Relaxed structures: WC

In WC, one C atom in 18 was replaced by O or F. All runs used one cell of 36 atoms, in which the atoms and the lattice relaxed.

O substituting for C in WC (P-6m2), 1 in 18, relaxed in r2SCAN:
{"group": "R3m", "cell": {"a": 8.736, "c": 17.016}, "sites": [["C", "3a", 0, 0, 0.0546], ["C", "3a", 0, 0, 0.2222], ["C", "3a", 0, 0, 0.389], ["C", "3a", 0, 0, 0.5557], ["C", "3a", 0, 0, 0.7231], ["C", "18c", 0.0002, 0.3343, 0.7222], ["C", "18c", 0.0005, 0.3347, 0.5556], ["O", "3a", 0, 0, 0.8888], ["W", "9b", 0.1079, 0.554, 0.4708], ["W", "9b", 0.1086, 0.5543, 0.6402], ["W", "9b", 0.1106, 0.5553, 0.3054], ["W", "9b", 0.1109, 0.5554, 0.139], ["W", "9b", 0.111, 0.222, 0.139], ["W", "9b", 0.1111, 0.2222, 0.3055]]}

O substituting for C in WC (P-6m2), 1 in 18, relaxed in PBEsol:
{"group": "R3m", "cell": {"a": 8.695, "c": 16.966}, "sites": [["C", "3a", 0, 0, 0.0548], ["C", "3a", 0, 0, 0.2222], ["C", "3a", 0, 0, 0.389], ["C", "3a", 0, 0, 0.5557], ["C", "3a", 0, 0, 0.7229], ["C", "18c", 0.0002, 0.3342, 0.7222], ["C", "18c", 0.0003, 0.3346, 0.5556], ["O", "3a", 0, 0, 0.8888], ["W", "9b", 0.1083, 0.5542, 0.471], ["W", "9b", 0.1089, 0.5544, 0.6401], ["W", "9b", 0.1106, 0.5553, 0.3054], ["W", "9b", 0.1108, 0.5554, 0.139], ["W", "9b", 0.111, 0.222, 0.139], ["W", "9b", 0.1111, 0.2222, 0.3055]]}

O substituting for C in WC (P-6m2), 1 in 18, relaxed in r2SCAN+rVV10:
{"group": "R3m", "cell": {"a": 8.718, "c": 16.996}, "sites": [["C", "3a", 0, 0, 0.0564], ["C", "3a", 0, 0, 0.388], ["C", "3a", 0, 0, 0.5555], ["C", "3a", 0, 0, 0.7223], ["C", "3a", 0, 0, 0.8891], ["C", "18c", 0.0002, 0.3343, 0.0556], ["C", "18c", 0.0005, 0.3347, 0.8889], ["O", "3a", 0, 0, 0.2222], ["W", "9b", 0.1081, 0.554, 0.8042], ["W", "9b", 0.1087, 0.5543, 0.9735], ["W", "9b", 0.1106, 0.5553, 0.6388], ["W", "9b", 0.1109, 0.5554, 0.4723], ["W", "9b", 0.111, 0.222, 0.4724], ["W", "9b", 0.1111, 0.2222, 0.6388]]}

F substituting for C in WC (P-6m2), 1 in 18, relaxed in r2SCAN:
{"group": "R3m", "cell": {"a": 8.754, "c": 17.085}, "sites": [["C", "3a", 0, 0, 0.0536], ["C", "3a", 0, 0, 0.2222], ["C", "3a", 0, 0, 0.3893], ["C", "3a", 0, 0, 0.5557], ["C", "3a", 0, 0, 0.7238], ["C", "18c", 0.0008, 0.3362, 0.5555], ["C", "18c", 0.0015, 0.3338, 0.0556], ["F", "3a", 0, 0, 0.8894], ["W", "9b", 0.1028, 0.5514, 0.469], ["W", "9b", 0.1034, 0.5517, 0.6421], ["W", "9b", 0.1103, 0.5551, 0.305], ["W", "9b", 0.1104, 0.5552, 0.1391], ["W", "9b", 0.1109, 0.2217, 0.1393], ["W", "9b", 0.1109, 0.2219, 0.3053]]}

F substituting for C in WC (P-6m2), 1 in 18, relaxed in PBEsol:
{"group": "R3m", "cell": {"a": 8.712, "c": 17.042}, "sites": [["C", "3a", 0, 0, 0.0568], ["C", "3a", 0, 0, 0.3872], ["C", "3a", 0, 0, 0.5555], ["C", "3a", 0, 0, 0.7226], ["C", "3a", 0, 0, 0.8889], ["C", "18c", 0.0007, 0.3361, 0.8889], ["C", "18c", 0.0014, 0.3338, 0.3889], ["F", "3a", 0, 0, 0.2231], ["W", "9b", 0.1034, 0.5517, 0.8024], ["W", "9b", 0.1038, 0.5519, 0.9753], ["W", "9b", 0.1104, 0.5552, 0.6383], ["W", "9b", 0.1105, 0.5552, 0.4724], ["W", "9b", 0.1108, 0.2216, 0.4726], ["W", "9b", 0.1109, 0.2218, 0.6386]]}

F substituting for C in WC (P-6m2), 1 in 18, relaxed in r2SCAN+rVV10:
{"group": "R3m", "cell": {"a": 8.736, "c": 17.064}, "sites": [["C", "3a", 0, 0, 0.0537], ["C", "3a", 0, 0, 0.2222], ["C", "3a", 0, 0, 0.3893], ["C", "3a", 0, 0, 0.5557], ["C", "3a", 0, 0, 0.7237], ["C", "18c", 0.0009, 0.3362, 0.5555], ["C", "18c", 0.0015, 0.3338, 0.0555], ["F", "3a", 0, 0, 0.8895], ["W", "9b", 0.1031, 0.5515, 0.469], ["W", "9b", 0.1036, 0.5518, 0.642], ["W", "9b", 0.1103, 0.5552, 0.305], ["W", "9b", 0.1104, 0.5552, 0.1391], ["W", "9b", 0.1109, 0.2217, 0.1393], ["W", "9b", 0.111, 0.2219, 0.3053]]}
